Relaxed structures: Au6Cu

One point defect at a time was put into Au6Cu: Au vacancy (12-fold site); C interstitial. The perfect cell has 28 atoms. Its lattice was held, and the atoms relaxed.

Au6Cu (P4/mmm), relaxed in r2SCAN+D3(BJ):
{"group": "P4/mmm", "cell": {"a": 3.945, "c": 7.983}, "sites": [["Au", "1b", 0, 0, 0.5], ["Au", "1c", 0.5, 0.5, 0], ["Au", "4i", 0, 0.5, 0.2539], ["Cu", "1a", 0, 0, 0]]}

A neutral Au vacancy (12-fold site) in Au6Cu (P4/mmm), 28-atom cell, relaxed in r2SCAN:
{"group": "I4/mmm", "cell": {"a": 7.937, "c": 16.063}, "sites": [["Au", "2a", 0, 0, 0], ["Au", "4c", 0, 0.5, 0], ["Au", "8f", 0.25, 0.25, 0.25], ["Au", "16n", 0, 0.2439, 0.378], ["Au", "16n", 0, 0.251, 0.127], ["Cu", "8h", 0.2475, 0.2475, 0.5]]}

A neutral Au vacancy (12-fold site) in Au6Cu (P4/mmm), 28-atom cell, relaxed in PBEsol:
{"group": "I4/mmm", "cell": {"a": 7.879, "c": 15.859}, "sites": [["Au", "2a", 0, 0, 0], ["Au", "4c", 0, 0.5, 0], ["Au", "8f", 0.25, 0.25, 0.25], ["Au", "16n", 0, 0.2441, 0.3778], ["Au", "16n", 0, 0.2511, 0.1269], ["Cu", "8h", 0.2484, 0.2484, 0.5]]}

A neutral Au vacancy (12-fold site) in Au6Cu (P4/mmm), 28-atom cell, relaxed in r2SCAN+D3(BJ):
{"group": "I4/mmm", "cell": {"a": 7.89, "c": 15.966}, "sites": [["Au", "2a", 0, 0, 0], ["Au", "4c", 0, 0.5, 0], ["Au", "8f", 0.25, 0.25, 0.25], ["Au", "16n", 0, 0.2438, 0.3779], ["Au", "16n", 0, 0.2511, 0.1272], ["Cu", "8h", 0.2473, 0.2473, 0.5]]}

A neutral C interstitial in Au6Cu (P4/mmm), 28-atom cell, relaxed in r2SCAN:
29
Lattice="7.9371 0 0 0 -7.9371 0 -3.9685 3.9685 -8.0317" pbc="T T T"
Cu 4.009 -3.943 -7.894
Au -1.804 -1.819 -7.858
Au 1.969 -0.027 -6.376
Au -0.012 1.954 -6.376
Au -1.969 -4.009 -6.059
Au 3.943 -1.984 -6.059
Au 1.975 -4.012 -5.978
Au 3.94 1.96 -5.979
Au 0.034 -2.02 -5.634
Au -2.005 0.019 -5.635
Au -0.013 -4.387 -4.052
Au 4.018 -3.934 -4.052
C -0.75 -0.765 -4.052
Au 3.566 -0.027 -4.052
Au 0.719 0.705 -4.052
Au 0.034 -2.02 -2.47
Au 5.932 0.019 -2.469
Au 3.94 -5.977 -2.125
Au 1.975 -4.012 -2.126
Au 5.968 -4.009 -2.045
Au 3.943 -1.984 -2.045
Au -0.012 -5.983 -1.728
Au 1.969 -0.027 -1.728
Cu 4.009 -3.943 -0.21
Au 6.133 -1.819 -0.246
Au 5.762 -6.159 -0.036
Cu 7.918 -4.002 -0.036
Au 1.794 -2.19 -0.036
Cu 3.949 -0.034 -0.036

A neutral C interstitial in Au6Cu (P4/mmm), 28-atom cell, relaxed in PBEsol:
29
Lattice="7.8794 0 0 0 -7.8794 0 -3.9397 3.9397 -7.9294" pbc="T T T"
Cu 3.97 -3.925 -7.813
Au -1.796 -1.812 -7.775
Au 1.957 -0.025 -6.286
Au -0.01 1.943 -6.287
Au -1.956 -3.979 -5.995
Au 3.916 -1.971 -5.997
Au 1.961 -3.982 -5.888
Au 3.912 1.946 -5.887
Au 0.031 -1.996 -5.576
Au -1.981 0.016 -5.576
Au -0.029 -4.34 -4
Au 4 -3.893 -4
C -0.753 -0.768 -4
Au 3.555 -0.046 -4
Au 0.709 0.695 -4
Au 0.031 -1.996 -2.425
Au 5.898 0.016 -2.424
Au 3.912 -5.933 -2.114
Au 1.961 -3.982 -2.113
Au 5.923 -3.979 -2.005
Au 3.916 -1.971 -2.004
Au -0.01 -5.937 -1.714
Au 1.957 -0.025 -1.715
Cu 3.97 -3.925 -0.188
Au 6.083 -1.812 -0.226
Au 5.723 -6.11 -0.036
Cu -0.014 -3.969 -0.035
Au 1.783 -2.17 -0.035
Cu 3.926 -0.029 -0.036

A neutral C interstitial in Au6Cu (P4/mmm), 28-atom cell, relaxed in r2SCAN+D3(BJ):
29
Lattice="7.89 0 0 0 -7.89 0 -3.945 3.945 -7.9831" pbc="T T T"
Cu 3.982 -3.923 -7.849
Au -1.79 -1.807 -7.817
Au 1.956 -0.028 -6.336
Au -0.013 1.941 -6.338
Au -1.957 -3.984 -6.027
Au 3.922 -1.972 -6.029
Au 1.963 -3.99 -5.926
Au 3.915 1.948 -5.924
Au 0.038 -2.005 -5.605
Au -1.99 0.023 -5.607
Au -0.03 -4.36 -4.027
Au 4.006 -3.897 -4.027
C -0.746 -0.759 -4.027
Au 3.547 -0.047 -4.027
Au 0.724 0.711 -4.027
Au 0.038 -2.005 -2.45
Au 5.9 0.023 -2.448
Au 3.915 -5.942 -2.131
Au 1.963 -3.99 -2.129
Au 5.934 -3.984 -2.028
Au 3.922 -1.972 -2.026
Au -0.013 -5.949 -1.717
Au 1.956 -0.028 -1.718
Cu 3.982 -3.923 -0.206
Au 6.1 -1.807 -0.238
Au 5.722 -6.126 -0.036
Cu 7.87 -3.981 -0.035
Au 1.777 -2.181 -0.036
Cu 3.925 -0.036 -0.037
